Relaxed structures: Pd4NiIn5

Films of Pd4NiIn5 with (110) faces were cut to different thicknesses. Each has the bulk's composition, and bare surfaces. The in-plane lattice was held at the bulk's, and all atoms relaxed.

Pd4NiIn5 (P4/mmm), relaxed in PBEsol:
{"group": "P4/mmm", "cell": {"a": 3.2, "c": 16.309}, "sites": [["In", "1d", 0.5, 0.5, 0.5], ["In", "2h", 0.5, 0.5, 0.0916], ["In", "2h", 0.5, 0.5, 0.2954], ["Ni", "1a", 0, 0, 0], ["Pd", "2g", 0, 0, 0.1928], ["Pd", "2g", 0, 0, 0.3976]]}

Pd4NiIn5 (P4/mmm), relaxed in r2SCAN+rVV10:
{"group": "P4/mmm", "cell": {"a": 3.2, "c": 16.36}, "sites": [["In", "1d", 0.5, 0.5, 0.5], ["In", "2h", 0.5, 0.5, 0.0914], ["In", "2h", 0.5, 0.5, 0.2955], ["Ni", "1a", 0, 0, 0], ["Pd", "2g", 0, 0, 0.193], ["Pd", "2g", 0, 0, 0.3976]]}

The (110) surface of Pd4NiIn5 (P4/mmm), 4.5 Å film, relaxed in r2SCAN:
20
Lattice="16.443 0 0 0 4.546 0 0 0 15.2626" pbc="T T F"
In 1.503 0 6.332
In 14.94 0 6.332
In 4.731 0 6.36
In 11.712 0 6.36
In 8.221 0 6.523
Pd 3.057 2.273 6.569
Pd 13.386 2.273 6.569
Ni 0 2.273 6.709
Pd 6.354 2.273 6.656
Pd 10.089 2.273 6.656
Ni 0 0 8.554
Pd 6.354 0 8.606
Pd 10.089 0 8.606
Pd 3.057 0 8.694
Pd 13.386 0 8.694
In 8.221 2.273 8.739
In 1.503 2.273 8.93
In 4.731 2.273 8.903
In 11.712 2.273 8.903
In 14.94 2.273 8.93

The (110) surface of Pd4NiIn5 (P4/mmm), 4.5 Å film, relaxed in PBEsol:
20
Lattice="16.3087 0 0 0 4.525 0 0 0 15.2626" pbc="T T F"
In 1.499 0 6.334
In 14.809 0 6.334
In 4.715 0 6.359
In 11.594 0 6.359
In 8.154 0 6.503
Pd 3.05 2.262 6.596
Pd 13.258 2.262 6.596
Ni 0 2.262 6.715
Pd 6.327 2.262 6.66
Pd 9.982 2.262 6.66
Ni 0 0 8.547
Pd 6.327 0 8.603
Pd 9.982 0 8.603
Pd 3.05 0 8.667
Pd 13.258 0 8.667
In 8.154 2.262 8.76
In 1.499 2.262 8.928
In 4.715 2.262 8.904
In 11.594 2.262 8.904
In 14.809 2.262 8.928

The (110) surface of Pd4NiIn5 (P4/mmm), 4.5 Å film, relaxed in r2SCAN+rVV10:
20
Lattice="16.3567 0 0 0 4.5256 0 0 0 15.2626" pbc="T T F"
In 1.501 0 6.335
In 14.855 0 6.335
In 4.727 0 6.36
In 11.63 0 6.36
In 8.178 0 6.504
Pd 3.057 2.263 6.582
Pd 13.299 2.263 6.582
Ni 0 2.263 6.713
Pd 6.345 2.263 6.651
Pd 10.011 2.263 6.651
Ni 0 0 8.55
Pd 6.345 0 8.612
Pd 10.011 0 8.612
Pd 3.057 0 8.681
Pd 13.299 0 8.681
In 8.178 2.263 8.759
In 1.501 2.263 8.928
In 4.727 2.263 8.903
In 11.63 2.263 8.903
In 14.855 2.263 8.928

The (110) surface of Pd4NiIn5 (P4/mmm), 6.8 Å film, relaxed in r2SCAN:
30
Lattice="16.443 0 0 0 4.546 0 0 0 17.5251" pbc="T T F"
In 4.886 0 6.324
In 8.221 0 6.325
In 11.557 0 6.324
In 1.538 0 6.395
In 14.905 0 6.395
Pd 3.22 2.273 6.617
Pd 6.561 2.273 6.61
Pd 9.882 2.273 6.61
Pd 13.223 2.273 6.617
Ni 0 2.273 6.741
Ni 0 0 8.763
Pd 3.231 0 8.763
Pd 6.548 0 8.763
Pd 9.895 0 8.763
Pd 13.212 0 8.763
In 1.567 2.273 8.763
In 4.898 2.273 8.763
In 8.221 2.273 8.763
In 11.545 2.273 8.763
In 14.876 2.273 8.763
Ni 0 2.273 10.785
Pd 3.22 2.273 10.908
Pd 6.561 2.273 10.915
Pd 9.882 2.273 10.915
Pd 13.223 2.273 10.908
In 1.538 0 11.13
In 14.905 0 11.13
In 4.886 0 11.202
In 8.221 0 11.2
In 11.557 0 11.202

The (110) surface of Pd4NiIn5 (P4/mmm), 6.8 Å film, relaxed in PBEsol:
30
Lattice="16.3087 0 0 0 4.525 0 0 0 17.5251" pbc="T T F"
In 4.846 0 6.336
In 8.154 0 6.342
In 11.463 0 6.336
In 1.529 0 6.397
In 14.779 0 6.397
Pd 3.192 2.262 6.63
Pd 6.504 2.262 6.623
Pd 9.805 2.262 6.623
Pd 13.117 2.262 6.63
Ni 0 2.262 6.729
Ni 0 0 8.763
Pd 3.197 0 8.763
Pd 6.494 0 8.763
Pd 9.815 0 8.763
Pd 13.112 0 8.763
In 1.547 2.262 8.763
In 4.854 2.262 8.763
In 8.154 2.262 8.763
In 11.455 2.262 8.763
In 14.761 2.262 8.763
Ni 0 2.262 10.796
Pd 3.192 2.262 10.895
Pd 6.504 2.262 10.902
Pd 9.805 2.262 10.902
Pd 13.117 2.262 10.895
In 1.529 0 11.128
In 14.779 0 11.128
In 4.846 0 11.189
In 8.154 0 11.184
In 11.463 0 11.189

The (110) surface of Pd4NiIn5 (P4/mmm), 6.8 Å film, relaxed in r2SCAN+rVV10:
30
Lattice="16.3567 0 0 0 4.5256 0 0 0 17.5251" pbc="T T F"
In 4.861 0 6.329
In 8.178 0 6.333
In 11.496 0 6.329
In 1.531 0 6.397
In 14.825 0 6.397
Pd 3.203 2.263 6.623
Pd 6.525 2.263 6.617
Pd 9.832 2.263 6.617
Pd 13.153 2.263 6.623
Ni 0 2.263 6.741
Ni 0 0 8.763
Pd 3.213 0 8.763
Pd 6.514 0 8.763
Pd 9.843 0 8.763
Pd 13.144 0 8.763
In 1.557 2.263 8.763
In 4.871 2.263 8.763
In 8.178 2.263 8.763
In 11.486 2.263 8.763
In 14.799 2.263 8.763
Ni 0 2.263 10.784
Pd 3.203 2.263 10.902
Pd 6.525 2.263 10.908
Pd 9.832 2.263 10.908
Pd 13.153 2.263 10.902
In 1.531 0 11.128
In 14.825 0 11.128
In 4.861 0 11.196
In 8.178 0 11.192
In 11.496 0 11.196

The (110) surface of Pd4NiIn5 (P4/mmm), 9.1 Å film, relaxed in r2SCAN:
40
Lattice="16.443 0 0 0 4.546 0 0 0 19.7877" pbc="T T F"
In 4.872 0 6.323
In 8.221 0 6.309
In 11.571 0 6.323
In 1.525 0 6.399
In 14.918 0 6.399
Pd 3.187 2.273 6.588
Pd 6.547 2.273 6.567
Pd 9.896 2.273 6.567
Pd 13.256 2.273 6.588
Ni 0 2.273 6.696
In 4.884 2.273 8.708
In 8.221 2.273 8.704
In 11.559 2.273 8.708
Pd 3.218 0 8.82
Pd 6.548 0 8.835
Pd 9.895 0 8.835
Pd 13.225 0 8.82
In 1.539 2.273 8.754
In 14.904 2.273 8.754
Ni 0 0 8.85
Ni 0 2.273 10.937
In 1.539 0 11.034
In 14.904 0 11.034
Pd 3.218 2.273 10.968
Pd 6.548 2.273 10.953
Pd 9.895 2.273 10.953
Pd 13.225 2.273 10.968
In 4.884 0 11.079
In 8.221 0 11.083
In 11.559 0 11.079
Ni 0 0 13.091
Pd 3.187 0 13.2
Pd 6.547 0 13.221
Pd 9.896 0 13.221
Pd 13.256 0 13.2
In 1.525 2.273 13.389
In 14.918 2.273 13.389
In 4.872 2.273 13.464
In 8.221 2.273 13.478
In 11.571 2.273 13.464

The (110) surface of Pd4NiIn5 (P4/mmm), 9.1 Å film, relaxed in PBEsol:
40
Lattice="16.3087 0 0 0 4.525 0 0 0 19.7877" pbc="T T F"
In 4.834 0 6.347
In 8.154 0 6.34
In 11.475 0 6.347
In 1.518 0 6.405
In 14.79 0 6.405
Pd 3.163 2.262 6.606
Pd 6.493 2.262 6.594
Pd 9.816 2.262 6.594
Pd 13.146 2.262 6.606
Ni 0 2.262 6.696
In 4.837 2.262 8.722
In 8.154 2.262 8.72
In 11.471 2.262 8.722
Ni 0 0 8.844
Pd 3.182 0 8.818
Pd 6.489 0 8.837
Pd 9.819 0 8.837
Pd 13.127 0 8.818
In 1.524 2.262 8.759
In 14.785 2.262 8.759
Ni 0 2.262 10.944
In 1.524 0 11.029
In 14.785 0 11.029
Pd 3.182 2.262 10.969
Pd 6.489 2.262 10.951
Pd 9.819 2.262 10.951
Pd 13.127 2.262 10.969
In 4.837 0 11.066
In 8.154 0 11.067
In 11.471 0 11.066
Ni 0 0 13.092
Pd 3.163 0 13.182
Pd 6.493 0 13.193
Pd 9.816 0 13.193
Pd 13.146 0 13.182
In 1.518 2.262 13.383
In 4.834 2.262 13.441
In 8.154 2.262 13.448
In 11.475 2.262 13.441
In 14.79 2.262 13.383

The (110) surface of Pd4NiIn5 (P4/mmm), 9.1 Å film, relaxed in r2SCAN+rVV10:
40
Lattice="16.3567 0 0 0 4.5256 0 0 0 19.7877" pbc="T T F"
In 4.847 0 6.338
In 8.178 0 6.326
In 11.51 0 6.338
In 1.519 0 6.406
In 14.838 0 6.406
Pd 3.172 2.263 6.6
Pd 6.513 2.263 6.583
Pd 9.844 2.263 6.583
Pd 13.184 2.263 6.6
Ni 0 2.263 6.704
In 4.855 2.263 8.717
In 8.178 2.263 8.714
In 11.501 2.263 8.717
Ni 0 0 8.845
Pd 3.198 0 8.819
Pd 6.512 0 8.836
Pd 9.844 0 8.836
Pd 13.158 0 8.819
In 1.53 2.263 8.76
In 14.827 2.263 8.76
Ni 0 2.263 10.943
In 1.53 0 11.028
In 14.827 0 11.028
Pd 3.198 2.263 10.969
Pd 6.512 2.263 10.951
Pd 9.844 2.263 10.951
Pd 13.158 2.263 10.969
In 4.855 0 11.071
In 8.178 0 11.074
In 11.501 0 11.071
Ni 0 0 13.084
Pd 3.172 0 13.188
Pd 6.513 0 13.204
Pd 9.844 0 13.204
Pd 13.184 0 13.188
In 1.519 2.263 13.382
In 4.847 2.263 13.449
In 11.51 2.263 13.449
In 14.838 2.263 13.382
In 8.178 2.263 13.462
